Computed properties of Mn2Mo (I4/mmm)

This crystal was derived from Ti2Mo (I4/mmm) by replacing Ti by Mn.

The geometry is from r2SCAN (our DFT code, 500 eV cutoff) under symmetry constraints. Values from PBEsol (our DFT code) and the machine-learned potential PET-OMat-S follow a separate relaxation.

Computing times, on virtual CPUs of a shared AMD EPYC server
Method | k-points | One run
r2SCAN (our DFT code) | 12×12×12 | 53 s on 1 CPU
r2SCAN (VASP) | 12×12×12 | not given
PBEsol (our DFT code) | 12×12×12 | 37 s on 1 CPU
r2SCAN+SOC (VASP) | 12×12×12 | not given
r2SCAN+rVV10 (VASP) | 12×12×12 | not given
OFR2 (VASP) | 12×12×12 | not given
PET-OMat-S | n/a | under 1 s on 1 CPU
One run is the wall time to compute the 3-atom cell from scratch, at fixed geometry with those k-points, plus any analysis of its bands, orbitals and charges, which differs between methods.

r2SCAN tends to overstate a metal's moments. The formation energy's elemental references include antiferromagnetic fcc Mn. The Fermi velocity is from interpolated bands, which at times puts it 10 to 20% too low. The density of states is a broadened average over interpolated bands, and can be 20% or more from the value at the Fermi level itself. Bulk Mn2Mo was computed with parallel spins. At its relaxed geometry under PBEsol, one antiparallel start ends within 15 meV per magnetic atom, so the true order is left open. That test may not hold for r2SCAN, which finds much larger moments.

The crystal is tetragonal (I4/mmm). Its primitive cell in POSCAR format:
Mn2Mo
1.0
0 -3.1807 0
-3.1807 0 0
1.5903 -1.5903 -4.2929
Mn Mo
2 1
Direct
0.3403 0.6597 0.3195
0.6597 0.3403 0.6805
0 0 0

Property | Method and value
Formation energy (eV/atom) | PBEsol gives 0.149, PET-OMat-S gives 0.110
Spin moment per atom (μB) | PBEsol gives 0.77
Volume per atom (Å³) | PBEsol gives 12.35, PET-OMat-S gives 12.95
Bulk modulus (GPa) | PET-OMat-S gives 165
Density of states at E_F (states/eV per atom) | PBEsol gives 1.85
Highest phonon at Γ (cm⁻¹) | PBEsol gives 208, PET-OMat-S gives 266
Mean Fermi velocity (10⁵ m/s) | PBEsol gives 2.2

LDA in the program VASP has no result, as its relaxation didn't settle in 14 steps. The hybrid HSE06 in our DFT code has no result, as its electronic state failed the program's own checks.

At 0 K, r2SCAN finds no imaginary vibration at the zone centre. In r2SCAN it is unstable against its elements.